Relaxed structures: NaTlO2

In NaTlO2, one Na atom in 8 was replaced by Hg or Pb. All runs used one cell of 32 atoms, in which the atoms and the lattice relaxed.

NaTlO2 (P63/mmc), relaxed in r2SCAN+rVV10+SOC:
{"group": "P6_3/mmc", "cell": {"a": 3.335, "c": 11.168}, "sites": [["Na", "2c", "1/3", "2/3", 0.25], ["O", "4f", "1/3", "2/3", 0.6115], ["Tl", "2a", 0, 0, 0]]}

NaTlO2 (P63/mmc), relaxed in HSE06:
{"group": "P6_3/mmc", "cell": {"a": 3.342, "c": 11.257}, "sites": [["Na", "2d", "1/3", "2/3", 0.75], ["O", "4f", "1/3", "2/3", 0.1086], ["Tl", "2a", 0, 0, 0]]}

Hg substituting for Na in NaTlO2 (P63/mmc), 1 in 8, relaxed in r2SCAN:
{"group": "P-6m2", "cell": {"a": 6.735, "c": 11.31}, "sites": [["Hg", "1a", 0, 0, 0], ["Na", "1f", "2/3", "1/3", 0.5], ["Na", "3j", 0.5019, 0.0037, 0], ["Na", "3k", 0.1667, 0.3335, 0.5], ["O", "2g", 0, 0, 0.36], ["O", "2i", "2/3", "1/3", 0.1413], ["O", "6n", 0.0005, 0.5002, 0.3609], ["O", "6n", 0.1651, 0.3302, 0.1389], ["Tl", "2h", "1/3", "2/3", 0.2514], ["Tl", "6n", 0.3347, 0.1674, 0.2521]]}

Hg substituting for Na in NaTlO2 (P63/mmc), 1 in 8, relaxed in PBEsol:
{"group": "P-6m2", "cell": {"a": 6.731, "c": 11.314}, "sites": [["Hg", "1a", 0, 0, 0], ["Na", "1f", "2/3", "1/3", 0.5], ["Na", "3j", 0.5022, 0.0044, 0], ["Na", "3k", 0.1667, 0.3334, 0.5], ["O", "2g", 0, 0, 0.3601], ["O", "2i", "2/3", "1/3", 0.1414], ["O", "6n", 0.001, 0.5005, 0.3606], ["O", "6n", 0.1644, 0.3287, 0.1383], ["Tl", "2h", "1/3", "2/3", 0.251], ["Tl", "6n", 0.3345, 0.1672, 0.2519]]}

Hg substituting for Na in NaTlO2 (P63/mmc), 1 in 8, relaxed in r2SCAN+rVV10+SOC:
{"group": "P-6m2", "cell": {"a": 6.7, "c": 11.234}, "sites": [["Hg", "1a", 0, 0, 0], ["Na", "1f", "2/3", "1/3", 0.5], ["Na", "3j", 0.5018, 0.0035, 0], ["Na", "3k", 0.1667, 0.3333, 0.5], ["O", "2g", 0, 0, 0.3607], ["O", "2i", "2/3", "1/3", 0.1405], ["O", "6n", 0.0005, 0.5002, 0.3618], ["O", "6n", 0.1652, 0.3305, 0.1383], ["Tl", "2h", "1/3", "2/3", 0.2516], ["Tl", "6n", 0.3348, 0.1674, 0.2521]]}

Hg substituting for Na in NaTlO2 (P63/mmc), 1 in 8, relaxed in HSE06:
{"group": "P-6m2", "cell": {"a": 6.719, "c": 11.309}, "sites": [["Hg", "1a", 0, 0, 0], ["Na", "1f", "2/3", "1/3", 0.5], ["Na", "3j", 0.502, 0.0041, 0], ["Na", "3k", 0.167, 0.334, 0.5], ["O", "2g", 0, 0, 0.3578], ["O", "2i", "2/3", "1/3", 0.1435], ["O", "6n", 0.0009, 0.5005, 0.3584], ["O", "6n", 0.1644, 0.3288, 0.1401], ["Tl", "2h", "1/3", "2/3", 0.2505], ["Tl", "6n", 0.3346, 0.1673, 0.2521]]}

Pb substituting for Na in NaTlO2 (P63/mmc), 1 in 8, relaxed in r2SCAN:
{"group": "P-6m2", "cell": {"a": 6.771, "c": 11.376}, "sites": [["Na", "1f", "2/3", "1/3", 0.5], ["Na", "3j", 0.5008, 0.0017, 0], ["Na", "3k", 0.1675, 0.335, 0.5], ["O", "2g", 0, 0, 0.3597], ["O", "2i", "2/3", "1/3", 0.1425], ["O", "6n", 0.0019, 0.5009, 0.3619], ["O", "6n", 0.1669, 0.3337, 0.1401], ["Pb", "1a", 0, 0, 0], ["Tl", "2h", "1/3", "2/3", 0.2522], ["Tl", "6n", 0.3365, 0.1683, 0.2553]]}

Pb substituting for Na in NaTlO2 (P63/mmc), 1 in 8, relaxed in PBEsol:
{"group": "P-6m2", "cell": {"a": 6.768, "c": 11.373}, "sites": [["Na", "1f", "2/3", "1/3", 0.5], ["Na", "3j", 0.501, 0.002, 0], ["Na", "3k", 0.1674, 0.3349, 0.5], ["O", "2g", 0, 0, 0.3595], ["O", "2i", "2/3", "1/3", 0.1426], ["O", "6n", 0.0021, 0.501, 0.3614], ["O", "6n", 0.1663, 0.3326, 0.1395], ["Pb", "1a", 0, 0, 0], ["Tl", "2h", "1/3", "2/3", 0.2518], ["Tl", "6n", 0.3363, 0.1681, 0.2548]]}

Pb substituting for Na in NaTlO2 (P63/mmc), 1 in 8, relaxed in r2SCAN+rVV10+SOC:
{"group": "P-6m2", "cell": {"a": 6.737, "c": 11.303}, "sites": [["Na", "1f", "2/3", "1/3", 0.5], ["Na", "3j", 0.5008, 0.0015, 0], ["Na", "3k", 0.1672, 0.3344, 0.5], ["O", "2g", 0, 0, 0.3604], ["O", "2i", "2/3", "1/3", 0.1417], ["O", "6n", 0.0016, 0.5008, 0.3628], ["O", "6n", 0.1673, 0.3347, 0.1399], ["Pb", "1a", 0, 0, 0], ["Tl", "2h", "1/3", "2/3", 0.253], ["Tl", "6n", 0.3366, 0.1683, 0.2553]]}

Pb substituting for Na in NaTlO2 (P63/mmc), 1 in 8, relaxed in HSE06:
{"group": "P-6m2", "cell": {"a": 6.757, "c": 11.379}, "sites": [["Na", "1f", "2/3", "1/3", 0.5], ["Na", "3j", 0.5009, 0.0018, 0], ["Na", "3k", 0.1678, 0.3356, 0.5], ["O", "2g", 0, 0, 0.3572], ["O", "2i", "2/3", "1/3", 0.1448], ["O", "6n", 0.0021, 0.501, 0.3592], ["O", "6n", 0.1666, 0.3331, 0.1417], ["Pb", "1a", 0, 0, 0], ["Tl", "2h", "1/3", "2/3", 0.2515], ["Tl", "6n", 0.3364, 0.1682, 0.2551]]}
